Relaxed structures: In3Ga5Se8

In In3Ga5Se8, one Ga atom in 15 (site 4 of 5) was replaced by Sn or Pb. All runs used one cell of 48 atoms, in which the atoms and the lattice relaxed.

In3Ga5Se8 (P3m1), relaxed in r2SCAN+D3(BJ):
{"group": "P3m1", "cell": {"a": 3.848, "c": 32.871}, "sites": [["Ga", "1a", 0, 0, 0.0383], ["Ga", "1a", 0, 0, 0.4586], ["Ga", "1b", "1/3", "2/3", 0.7121], ["Ga", "1b", "1/3", "2/3", 0.7861], ["Ga", "1c", "2/3", "1/3", 0.2919], ["In", "1a", 0, 0, 0.538], ["In", "1a", 0, 0, 0.9589], ["In", "1c", "2/3", "1/3", 0.2124], ["Se", "1a", 0, 0, 0.1711], ["Se", "1a", 0, 0, 0.3259], ["Se", "1a", 0, 0, 0.6782], ["Se", "1a", 0, 0, 0.8198], ["Se", "1b", "1/3", "2/3", 0.4245], ["Se", "1b", "1/3", "2/3", 0.5793], ["Se", "1c", "2/3", "1/3", 0.0724], ["Se", "1c", "2/3", "1/3", 0.9176]]}

In3Ga5Se8 (P3m1), relaxed in rVV10:
{"group": "P3m1", "cell": {"a": 3.943, "c": 32.669}, "sites": [["Ga", "1a", 0, 0, 0.039], ["Ga", "1a", 0, 0, 0.4574], ["Ga", "1b", "1/3", "2/3", 0.293], ["Ga", "1c", "2/3", "1/3", 0.7113], ["Ga", "1c", "2/3", "1/3", 0.7873], ["In", "1a", 0, 0, 0.5389], ["In", "1a", 0, 0, 0.9576], ["In", "1b", "1/3", "2/3", 0.2116], ["Se", "1a", 0, 0, 0.1695], ["Se", "1a", 0, 0, 0.328], ["Se", "1a", 0, 0, 0.6766], ["Se", "1a", 0, 0, 0.822], ["Se", "1b", "1/3", "2/3", 0.074], ["Se", "1b", "1/3", "2/3", 0.9155], ["Se", "1c", "2/3", "1/3", 0.4224], ["Se", "1c", "2/3", "1/3", 0.581]]}

Sn substituting for Ga (site 4 of 5) in In3Ga5Se8 (P3m1), 1 in 15, spin-polarized, relaxed in r2SCAN+D3(BJ):
{"group": "P31m", "cell": {"a": 6.716, "c": 32.797}, "sites": [["Ga", "1a", 0, 0, 0.2104], ["Ga", "2b", "1/3", "2/3", 0.2122], ["Ga", "2b", "1/3", "2/3", 0.2864], ["Ga", "3c", 0, 0.3333, 0.7081], ["Ga", "3c", 0, 0.6666, 0.9609], ["Ga", "3c", 0, 0.668, 0.5424], ["In", "3c", 0, 0.3333, 0.7877], ["In", "3c", 0, 0.6669, 0.0405], ["In", "3c", 0, 0.6682, 0.4627], ["Se", "1a", 0, 0, 0.4209], ["Se", "1a", 0, 0, 0.5765], ["Se", "2b", "1/3", "2/3", 0.4221], ["Se", "2b", "1/3", "2/3", 0.5758], ["Se", "3c", 0, 0.3332, 0.9272], ["Se", "3c", 0, 0.3335, 0.0815], ["Se", "3c", 0, 0.6251, 0.3243], ["Se", "3c", 0, 0.662, 0.1783], ["Se", "3c", 0, 0.6666, 0.6744], ["Se", "3c", 0, 0.6667, 0.8287], ["Sn", "1a", 0, 0, 0.2939]]}

Sn substituting for Ga (site 4 of 5) in In3Ga5Se8 (P3m1), 1 in 15, spin-polarized, relaxed in rVV10:
{"group": "P31m", "cell": {"a": 6.876, "c": 32.663}, "sites": [["Ga", "1a", 0, 0, 0.2079], ["Ga", "2b", "1/3", "2/3", 0.211], ["Ga", "2b", "1/3", "2/3", 0.2873], ["Ga", "3c", 0, 0.3333, 0.707], ["Ga", "3c", 0, 0.6665, 0.9599], ["Ga", "3c", 0, 0.6679, 0.5439], ["In", "3c", 0, 0.3333, 0.7886], ["In", "3c", 0, 0.667, 0.0415], ["In", "3c", 0, 0.668, 0.4623], ["Se", "1a", 0, 0, 0.4198], ["Se", "1a", 0, 0, 0.5788], ["Se", "2b", "1/3", "2/3", 0.4208], ["Se", "2b", "1/3", "2/3", 0.5782], ["Se", "3c", 0, 0.3331, 0.9254], ["Se", "3c", 0, 0.3335, 0.0833], ["Se", "3c", 0, 0.629, 0.3262], ["Se", "3c", 0, 0.6589, 0.1759], ["Se", "3c", 0, 0.6666, 0.6724], ["Se", "3c", 0, 0.6666, 0.8303], ["Sn", "1a", 0, 0, 0.2936]]}

Pb substituting for Ga (site 4 of 5) in In3Ga5Se8 (P3m1), 1 in 15, spin-polarized, relaxed in r2SCAN+D3(BJ):
{"group": "P31m", "cell": {"a": 6.724, "c": 32.845}, "sites": [["Ga", "1a", 0, 0, 0.2072], ["Ga", "2b", "1/3", "2/3", 0.2125], ["Ga", "2b", "1/3", "2/3", 0.2868], ["Ga", "3c", 0, 0.3333, 0.7082], ["Ga", "3c", 0, 0.6665, 0.9605], ["Ga", "3c", 0, 0.6682, 0.5429], ["In", "3c", 0, 0.3333, 0.7877], ["In", "3c", 0, 0.6668, 0.04], ["In", "3c", 0, 0.6685, 0.4634], ["Pb", "1a", 0, 0, 0.293], ["Se", "1a", 0, 0, 0.4217], ["Se", "1a", 0, 0, 0.577], ["Se", "2b", "1/3", "2/3", 0.4231], ["Se", "2b", "1/3", "2/3", 0.5763], ["Se", "3c", 0, 0.3332, 0.927], ["Se", "3c", 0, 0.3334, 0.0809], ["Se", "3c", 0, 0.6145, 0.3249], ["Se", "3c", 0, 0.6582, 0.1776], ["Se", "3c", 0, 0.6666, 0.6746], ["Se", "3c", 0, 0.6667, 0.8285]]}

Pb substituting for Ga (site 4 of 5) in In3Ga5Se8 (P3m1), 1 in 15, spin-polarized, relaxed in rVV10:
{"group": "P31m", "cell": {"a": 6.888, "c": 32.673}, "sites": [["Ga", "1a", 0, 0, 0.2049], ["Ga", "2b", "1/3", "2/3", 0.2114], ["Ga", "2b", "1/3", "2/3", 0.2876], ["Ga", "3c", 0, 0.3333, 0.7071], ["Ga", "3c", 0, 0.6665, 0.9596], ["Ga", "3c", 0, 0.6682, 0.5443], ["In", "3c", 0, 0.3333, 0.7886], ["In", "3c", 0, 0.667, 0.0412], ["In", "3c", 0, 0.6685, 0.4627], ["Pb", "1a", 0, 0, 0.2932], ["Se", "1a", 0, 0, 0.4201], ["Se", "1a", 0, 0, 0.5793], ["Se", "2b", "1/3", "2/3", 0.4215], ["Se", "2b", "1/3", "2/3", 0.5785], ["Se", "3c", 0, 0.3331, 0.9252], ["Se", "3c", 0, 0.3336, 0.0829], ["Se", "3c", 0, 0.6175, 0.3267], ["Se", "3c", 0, 0.6563, 0.1752], ["Se", "3c", 0, 0.6666, 0.6726], ["Se", "3c", 0, 0.6666, 0.8302]]}
